Relaxed structures: SiGe

Biaxial strain was applied to SiGe in the (001) plane. Positive strain is tensile. The atoms and the rest of the lattice relaxed, so that the only stress is the imposed one.

SiGe (F-43m), relaxed in BLYP (VASP):
{"group": "F-43m", "cell": {"a": 5.691}, "sites": [["Ge", "4c", 0.25, 0.25, 0.25], ["Si", "4b", 0, 0, 0.5]]}

SiGe (F-43m), -1% biaxial strain in the (001) plane, relaxed in BLYP (VASP):
{"group": "I-4m2", "cell": {"a": 3.984, "c": 5.724}, "sites": [["Ge", "2c", 0, 0.5, 0.25], ["Si", "2b", 0, 0, 0.5]]}

SiGe (F-43m), -1% biaxial strain in the (001) plane, relaxed in LDA (CP2K):
{"group": "I-4m2", "cell": {"a": 3.837, "c": 5.521}, "sites": [["Ge", "2c", 0, 0.5, 0.25], ["Si", "2b", 0, 0, 0.5]]}

SiGe (F-43m), -0.5% biaxial strain in the (001) plane, relaxed in BLYP (VASP):
{"group": "I-4m2", "cell": {"a": 4.004, "c": 5.707}, "sites": [["Ge", "2c", 0, 0.5, 0.25], ["Si", "2b", 0, 0, 0.5]]}

SiGe (F-43m), -0.5% biaxial strain in the (001) plane, relaxed in LDA (CP2K):
{"group": "I-4m2", "cell": {"a": 3.857, "c": 5.501}, "sites": [["Ge", "2c", 0, 0.5, 0.25], ["Si", "2b", 0, 0, 0.5]]}

SiGe (F-43m), +0.5% biaxial strain in the (001) plane, relaxed in BLYP (VASP):
{"group": "I-4m2", "cell": {"a": 4.044, "c": 5.675}, "sites": [["Ge", "2c", 0, 0.5, 0.25], ["Si", "2b", 0, 0, 0.5]]}

SiGe (F-43m), +0.5% biaxial strain in the (001) plane, relaxed in LDA (CP2K):
{"group": "I-4m2", "cell": {"a": 3.895, "c": 5.461}, "sites": [["Ge", "2c", 0, 0.5, 0.25], ["Si", "2b", 0, 0, 0.5]]}

SiGe (F-43m), +1% biaxial strain in the (001) plane, relaxed in BLYP (VASP):
{"group": "I-4m2", "cell": {"a": 4.064, "c": 5.659}, "sites": [["Ge", "2c", 0, 0.5, 0.25], ["Si", "2b", 0, 0, 0.5]]}

SiGe (F-43m), +1% biaxial strain in the (001) plane, relaxed in LDA (CP2K):
{"group": "I-4m2", "cell": {"a": 3.915, "c": 5.441}, "sites": [["Ge", "2c", 0, 0.5, 0.25], ["Si", "2b", 0, 0, 0.5]]}

SiGe (F-43m), +1% biaxial strain in the (001) plane, other dimensions held, relaxed in BLYP (VASP):
{"group": "I-4m2", "cell": {"a": 4.064, "c": 5.691}, "sites": [["Ge", "2c", 0, 0.5, 0.25], ["Si", "2b", 0, 0, 0.5]]}

SiGe (F-43m), +1% biaxial strain in the (001) plane, other dimensions held, relaxed in LDA (CP2K):
{"group": "I-4m2", "cell": {"a": 3.915, "c": 5.481}, "sites": [["Ge", "2c", 0, 0.5, 0.25], ["Si", "2b", 0, 0, 0.5]]}
